Relaxed structures: SnS

In SnS, every Sn atom was replaced by Ge or Pb. Each began in the structure of SnS, and the atoms and the lattice relaxed within its symmetry.

SnS (Amm2), relaxed in r2SCAN+rVV10 (VASP):
{"group": "Amm2", "cell": {"a": 3.914, "b": 9.398, "c": 8.354}, "sites": [["S", "2b", 0.5, 0, 0.7841], ["S", "4d", 0, 0.2045, 0.4498], ["Sn", "2a", 0, 0, 0.9978], ["Sn", "4e", 0.5, 0.2132, 0.2466]]}

SnS (Amm2), relaxed in rev-vdW-DF2 (VASP):
{"group": "Amm2", "cell": {"a": 3.945, "b": 9.487, "c": 8.263}, "sites": [["S", "2b", 0.5, 0, 0.7782], ["S", "4d", 0, 0.2042, 0.4551], ["Sn", "2a", 0, 0, 0.9954], ["Sn", "4e", 0.5, 0.2127, 0.2454]]}

GeS (Amm2), relaxed in r2SCAN+rVV10 (VASP):
{"group": "Amm2", "cell": {"a": 3.581, "b": 8.815, "c": 8.072}, "sites": [["Ge", "2a", 0, 0, 0.9861], ["Ge", "4e", 0.5, 0.21, 0.2557], ["S", "2b", 0.5, 0, 0.7803], ["S", "4d", 0, 0.2024, 0.4484]]}

GeS (Amm2), relaxed in rev-vdW-DF2 (VASP):
{"group": "Amm2", "cell": {"a": 3.624, "b": 8.87, "c": 7.965}, "sites": [["Ge", "2a", 0, 0, 0.9876], ["Ge", "4e", 0.5, 0.21, 0.253], ["S", "2b", 0.5, 0, 0.7776], ["S", "4d", 0, 0.2018, 0.4517]]}

PbS (Amm2), relaxed in r2SCAN+rVV10 (VASP):
{"group": "Amm2", "cell": {"a": 4.094, "b": 10.061, "c": 8.34}, "sites": [["Pb", "2a", 0, 0, 0.9949], ["Pb", "4e", 0.5, 0.2251, 0.2416], ["S", "2b", 0.5, 0, 0.7789], ["S", "4d", 0, 0.2136, 0.4588]]}

PbS (Amm2), relaxed in rev-vdW-DF2 (VASP):
{"group": "Amm2", "cell": {"a": 4.111, "b": 10.12, "c": 8.301}, "sites": [["Pb", "2a", 0, 0, 0.9936], ["Pb", "4e", 0.5, 0.2247, 0.2407], ["S", "2b", 0.5, 0, 0.7747], ["S", "4d", 0, 0.213, 0.4624]]}

GeS (Amm2), held on the lattice of SnS, relaxed in r2SCAN+rVV10 (VASP):
{"group": "Amm2", "cell": {"a": 3.914, "b": 9.397, "c": 8.352}, "sites": [["Ge", "2a", 0, 0, 0.9807], ["Ge", "4e", 0.5, 0.2309, 0.2628], ["S", "2b", 0.5, 0, 0.7918], ["S", "4d", 0, 0.2199, 0.4382]]}

GeS (Amm2), held on the lattice of SnS, relaxed in rev-vdW-DF2 (VASP):
{"group": "Amm2", "cell": {"a": 3.945, "b": 9.485, "c": 8.264}, "sites": [["Ge", "2a", 0, 0, 0.981], ["Ge", "4e", 0.5, 0.2308, 0.2613], ["S", "2b", 0.5, 0, 0.7876], ["S", "4d", 0, 0.2198, 0.4418]]}
